Computed properties of InCoO3 (Pm-3m)

The starting structure is that of LaCoO3 (Pm-3m), with La replaced by In.

VASP relaxed the cell in PBEsol, with PBE PAW potentials (O, Co, In_d), a 520 eV cutoff, Gaussian smearing of 0.1 eV. That geometry also served for r2SCAN (VASP). A copy was also relaxed with the machine-learned potential SevenNet-l3i5.

Computing times, on virtual CPUs of a shared server
Method | k-points | One run
PBEsol (VASP) | 11×11×11 | 80 s on 1 CPU
r2SCAN (VASP) | 11×11×11 | 36 min on 1 CPU
SevenNet-l3i5 | n/a | under 1 s on 1 CPU
One run is the wall time to compute the 5-atom cell from scratch, at fixed geometry with those k-points, plus any analysis of its bands, orbitals and charges, which differs between methods.

A machine-learned potential finds that this structure, once disturbed, distorts and gains at least 446 meV per atom. The density of states is a broadened average over interpolated bands, and can be 20% or more from the value at the Fermi level itself. PBEsol often misses the gap of magnetic compounds like this one. Bulk InCoO3 was computed with parallel spins. At its relaxed geometry under PBEsol, the lower of two antiparallel starts ends about 50 meV per magnetic atom higher, and no other order was tried. The k-mesh alone can make changes of about 3% in the density of states, so its trend here is hardly resolved.

The crystal is cubic (Pm-3m). Its primitive cell in POSCAR format:
InCoO3
1.0
3.7005 0 0
0 3.7005 0
0 0 3.7005
O Co In
3 1 1
Direct
0.5 0 0
0 0.5 0
0 0 0.5
0 0 0
0.5 0.5 0.5

At 0 K, SevenNet-l3i5 finds it unstable, with imaginary vibration at the zone centre (down to 169i cm⁻¹).

Formation energy (eV/atom): PBEsol gives −0.917
Spin moment per atom (μB): PBEsol gives 0.29, r2SCAN gives 0.00
Volume per atom (Å³): PBEsol gives 10.14, SevenNet-l3i5 gives 10.21
Bulk modulus (GPa): SevenNet-l3i5 gives 259
Density of states at E_F (states/eV per atom): PBEsol gives 0.74, r2SCAN gives 0.27

It has no band gap in PBEsol, and the states at the Fermi level are mainly Co d and O p.